Hexagonal RuN3O3Cl from first principles

RuN3O3Cl was built from FeN3O3Br (P63mc) by replacing Fe by Ru, then replacing Br by Cl.

How was it computed?
The geometry is from HSE06+D3 (VASP, 520 eV cutoff) under symmetry constraints. Single-point runs followed with the hybrid DD-RSH-CAM+SOC (our DFT code). Values from r2SCAN+D3(BJ) (our DFT code) follow a separate relaxation.

Computing times, on virtual CPUs of a shared AMD EPYC server
Method | k-points | One run
HSE06+D3 (VASP) | 3×3×3 | not given
r2SCAN+D3(BJ) (our DFT code) | 4×4×4 | 46 s on 1 CPU
LAK (VASP) | 4×4×4 | not given
mTASK (VASP) | 4×4×4 | not given
DD-RSH-CAM+SOC (our DFT code) | 3×3×2 | 3.8 min on 4 CPUs
PBEsol+DMFT (w2dynamics) | 6×6×6 | not given
One run is the wall time to compute the 16-atom cell from scratch, at fixed geometry with those k-points, plus any analysis of its bands, orbitals and charges, which differs between methods. One run of DD-RSH-CAM+SOC (our DFT code) leaves out the run for its permittivity. Semilocal runs correct the energies, forces and stresses of HSE06+D3 (VASP) for a coarse k-mesh, and a single run's time leaves them out. DMFT's k-points and times are for primitive cells, which can have fewer atoms, and one run covers its bands and all the iterations of its loop.

A machine-learned potential finds that this structure, once disturbed, distorts and gains at least 5 meV per atom. HSE06+D3 (VASP): In tests on layered crystals, this functional mostly had a layer's own lattice within 1%, but put the layers 2 to 3% too far apart. DD-RSH-CAM is a range-separated dielectric-dependent hybrid on PBE, with full exact exchange at short range and a share 1/ε∞ at long range. Its range is here the published mean, and isn't fitted. By the cell's electronic permittivity in r2SCAN, 1/ε∞ is 31.9%. The HSE06+D3 k-mesh is coarse, which can put its gap about 0.05 eV off.

Where are the atoms?
The crystal is hexagonal (P63mc). Its primitive cell in extended XYZ format, in Å:
16
Lattice="7.2321 0 0 -3.6161 6.2632 0 0 0 6.3428" pbc="T T T"
N -1.418 4.994 0.638
N 2.198 1.269 3.81
N 0 2.538 0.638
N 5.034 1.269 3.81
N 1.418 4.994 0.638
N 3.616 3.725 3.81
O -2.114 5.396 1.469
O 1.502 0.867 4.641
O 0 1.735 1.469
O 5.73 0.867 4.641
O 2.114 5.396 1.469
O 3.616 4.529 4.641
Ru 0 4.175 6.265
Ru 3.616 2.088 3.093
Cl 0 4.175 3.895
Cl 3.616 2.088 0.723

What does the calculation predict?
Property | HSE06+D3 | r2SCAN+D3(BJ) | DD-RSH-CAM+SOC
Band gap (eV) | 2.25 | 1.34 | 3.94
Formation energy (eV/atom) | n/a | −0.186 | n/a
Volume per atom (Å³) | 17.96 | 17.29 | n/a
Harmonic-mean hole mass (m_e) | 2.11 | 2.11 | n/a

In HSE06+D3 the gap is indirect; the valence edge is mainly Ru d, O p and Cl p. Dynamical mean-field theory (PBEsol+DMFT in w2dynamics; U = 4.8 eV and J = 0.62 eV on Ru d; a static U of 4 eV on Cl p and 6 eV on N p and 8 eV on O p) describes the paramagnet at 600 K. Such results depend on U and J, and a gap is typically 0.6 eV off. The paramagnet is an insulator, whose states are 30% Ru d just below the gap and 14% just above. It has a gap of about 1.7 eV and no large unscreened d moment.

What is known of its stability?
At 0 K, rVV10 in our DFT code finds no imaginary vibration at the zone centre.